Relaxed structures: BiSe

In BiSe, one Bi atom in 18 (site 1 of 3) was replaced by Mo, Sb or Pb. All runs used one cell of 36 atoms, in which the atoms and the lattice relaxed.

BiSe (P-3m1), relaxed in rev-vdW-DF2 (VASP):
{"group": "P-3m1", "cell": {"a": 4.245, "c": 22.982}, "sites": [["Bi", "2c", 0, 0, 0.1209], ["Bi", "2d", "1/3", "2/3", 0.2851], ["Bi", "2d", "1/3", "2/3", 0.5391], ["Se", "2c", 0, 0, 0.3535], ["Se", "2d", "1/3", "2/3", 0.0544], ["Se", "2d", "1/3", "2/3", 0.7958]]}

Mo substituting for Bi (site 1 of 3) in BiSe (P-3m1), 1 in 18, spin-polarized, relaxed in rev-vdW-DF2 (VASP):
{"group": "P31m", "cell": {"a": 7.296, "c": 22.831}, "sites": [["Bi", "1a", 0, 0, 0.7107], ["Bi", "2b", "1/3", "2/3", 0.4606], ["Bi", "2b", "1/3", "2/3", 0.7109], ["Bi", "3c", 0, 0.2875, 0.5288], ["Bi", "3c", 0, 0.334, 0.2912], ["Bi", "3c", 0, 0.6651, 0.1239], ["Bi", "3c", 0, 0.6669, 0.8779], ["Mo", "1a", 0, 0, 0.4402], ["Se", "1a", 0, 0, 0.2119], ["Se", "1a", 0, 0, 0.946], ["Se", "2b", "1/3", "2/3", 0.2097], ["Se", "2b", "1/3", "2/3", 0.9461], ["Se", "3c", 0, 0.3333, 0.0564], ["Se", "3c", 0, 0.334, 0.7944], ["Se", "3c", 0, 0.6666, 0.6417], ["Se", "3c", 0, 0.6907, 0.3646]]}

Sb substituting for Bi (site 1 of 3) in BiSe (P-3m1), 1 in 18, relaxed in rev-vdW-DF2 (VASP):
{"group": "P31m", "cell": {"a": 7.341, "c": 23.001}, "sites": [["Bi", "1a", 0, 0, 0.7145], ["Bi", "2b", "1/3", "2/3", 0.4596], ["Bi", "2b", "1/3", "2/3", 0.7146], ["Bi", "3c", 0, 0.3305, 0.5378], ["Bi", "3c", 0, 0.334, 0.2858], ["Bi", "3c", 0, 0.6667, 0.879], ["Bi", "3c", 0, 0.667, 0.1214], ["Sb", "1a", 0, 0, 0.4637], ["Se", "1a", 0, 0, 0.2044], ["Se", "1a", 0, 0, 0.9455], ["Se", "2b", "1/3", "2/3", 0.2047], ["Se", "2b", "1/3", "2/3", 0.9455], ["Se", "3c", 0, 0.3333, 0.7955], ["Se", "3c", 0, 0.3333, 0.0548], ["Se", "3c", 0, 0.6665, 0.646], ["Se", "3c", 0, 0.6667, 0.3542]]}

Pb substituting for Bi (site 1 of 3) in BiSe (P-3m1), 1 in 18, spin-polarized, relaxed in rev-vdW-DF2 (VASP):
{"group": "P31m", "cell": {"a": 7.311, "c": 23.222}, "sites": [["Bi", "1a", 0, 0, 0.7148], ["Bi", "2b", "1/3", "2/3", 0.4639], ["Bi", "2b", "1/3", "2/3", 0.716], ["Bi", "3c", 0, 0.3209, 0.5401], ["Bi", "3c", 0, 0.3327, 0.2843], ["Bi", "3c", 0, 0.6664, 0.1206], ["Bi", "3c", 0, 0.6665, 0.8793], ["Pb", "1a", 0, 0, 0.4509], ["Se", "1a", 0, 0, 0.2041], ["Se", "1a", 0, 0, 0.9456], ["Se", "2b", "1/3", "2/3", 0.2038], ["Se", "2b", "1/3", "2/3", 0.9457], ["Se", "3c", 0, 0.3314, 0.7965], ["Se", "3c", 0, 0.3333, 0.0544], ["Se", "3c", 0, 0.6623, 0.6473], ["Se", "3c", 0, 0.6672, 0.3527]]}
